Tetragonal Cd4HgSe5 from first principles

This crystal was built from Cd4HgTe5 (I-4; itself made from CdTe by substitution) by replacing Te by Se.

We optimised the atoms and lattice with plane-wave PBEsol in our DFT code, keeping the symmetry. We then ran the hybrid HSE06@PBE (GPAW) and r2SCAN (GPAW) on the result. For comparison we relaxed it with the machine-learned potential MACE-MPA-0.

Computing times, on virtual CPUs of a shared Intel Xeon (Granite Rapids) server
Method | k-points | One run
PBEsol (our DFT code) | 4×4×4 | not given
r2SCAN (GPAW) | 4×4×4 | 12 min on 6 CPUs
HSE06@PBE (GPAW) | 3×3×3 | 5.3 min on 2 CPUs
MACE-MPA-0 | n/a | under 1 s on 1 CPU
One run is the wall time to compute the 10-atom cell from scratch, at fixed geometry with those k-points, plus any analysis of its bands, orbitals and charges, which differs between methods.

Spin-orbit coupling is left out of the properties listed below, though the crystal holds Hg.

The crystal is tetragonal (I-4). Its primitive cell in fractional coordinates:
a, b, c = 7.462, 7.462, 7.462 Å; α, β, γ = 99.59°, 99.59°, 131.82°
Cd 0.1505 0.4501 0.0998
Cd 0.3503 0.0507 0.9002
Cd 0.5499 0.6497 0.7005
Cd 0.9493 0.8495 0.2995
Se 0.297 0.8975 0.198
Se 0.5 0.5 0
Se 0.6995 0.099 0.802
Se 0.901 0.703 0.6005
Se 0.1025 0.3005 0.3995
Hg 0.75 0.25 0.5

Cd has 4 Se at 2.63 Å; Hg has 4 Se at 2.66 Å.

At 0 K, PBEsol finds no imaginary vibration at the zone centre.

Property | Method and value
Band gap (eV) | PBEsol gives 0.17, HSE06@PBE gives 1.05, r2SCAN gives 0.74
Formation energy (eV/atom) | PBEsol gives −0.494, MACE-MPA-0 gives −0.552
Volume per atom (Å³) | PBEsol gives 28.26, MACE-MPA-0 gives 30.46
Bulk modulus (GPa) | PBEsol gives 52, MACE-MPA-0 gives 39
Shear modulus (GPa) | PBEsol gives 15, MACE-MPA-0 gives 13
Highest TO phonon at Γ (cm⁻¹) | PBEsol gives 190, MACE-MPA-0 gives 164

The PBEsol gap is so narrow that the bands may be crossed or inverted. The force field Stillinger-Weber disagrees on the highest TO phonon at Γ, giving 254 cm⁻¹.